BaSrZn4AlSn3 (I212121)

BaSrZn4AlSn3 was built from Ba2Zn4AlSn3 (P-4m2) by replacing 50% of the Ba by Sr in an ordered pattern.

Method
Structure relaxed by r2SCAN in our DFT code. Also run on that structure: optB88-vdW (VASP). Relaxed separately: PBEsol (our DFT code) and the machine-learned potential PET-MAD-S 1.6.

Computing times, on virtual CPUs of a shared AMD EPYC server
Method | k-points | One run
r2SCAN (our DFT code) | 5×5×5 | 3 min on 2 CPUs
r2SCAN (VASP) | 5×5×5 | not given
PBEsol (our DFT code) | 5×5×5 | 2.8 min on 1 CPU
optB88-vdW (VASP) | 5×5×5 | not given
r2SCAN+SOC (our DFT code) | 5×5×5 | 2.3 min on 6 CPUs
MS-PBEl (VASP) | 5×5×5 | not given
HSE06 (our DFT code) | 5×5×5 | 1.8 min on 16 CPUs
PET-MAD-S 1.6 | n/a | under 1 s on 1 CPU
One run is the wall time to compute the 20-atom cell from scratch, at fixed geometry with those k-points, plus any analysis of its bands, orbitals and charges, which differs between methods.

The density of states is a broadened average over interpolated bands, and can be 20% or more from the value at the Fermi level itself.

Properties
Formation energy (eV/atom): r2SCAN gives −0.403, PBEsol gives −0.383, PET-MAD-S 1.6 gives −0.419
Volume per atom (Å³): r2SCAN gives 23.90, PBEsol gives 23.17, PET-MAD-S 1.6 gives 23.89
Bulk modulus (GPa): PET-MAD-S 1.6 gives 51
Density of states within 0.4 eV of E_F (states/eV per atom): r2SCAN gives 0.22, PBEsol gives 0.25, optB88-vdW gives 0.27

It has no band gap in r2SCAN. It has none in HSE06 either. With 6×6×6 k-points in place of 5×5×5, r2SCAN gives a density of states within 0.4 eV of E_F of 0.25 states/eV per atom.

Stability
At 0 K, PET-MAD-S 1.6 finds no imaginary vibration in a supercell of 80 atoms. Its r2SCAN energy of mixing from Ba2Zn4AlSn3 and Sr2Zn4AlSn3 in the P-4m2 structure is +4 meV/atom.

Structure
The crystal is orthorhombic, I212121 (No. 24), with a = 6.447 Å, b = 6.450 Å, c = 22.988 Å. Its sites are Al 4b (1/4, 0.998, 0); Zn 4a (0.749, 0, 1/4), 4a (0.251, 0, 1/4), 4c (0, 1/4, 0.4335), 4c (0, 1/4, 0.9337); Sn 4b (1/4, 0.501, 0), 4c (0, 1/4, 0.3168), 4c (0, 1/4, 0.8167); Sr 4c (0, 1/4, 0.6260); Ba 4c (0, 1/4, 0.1258).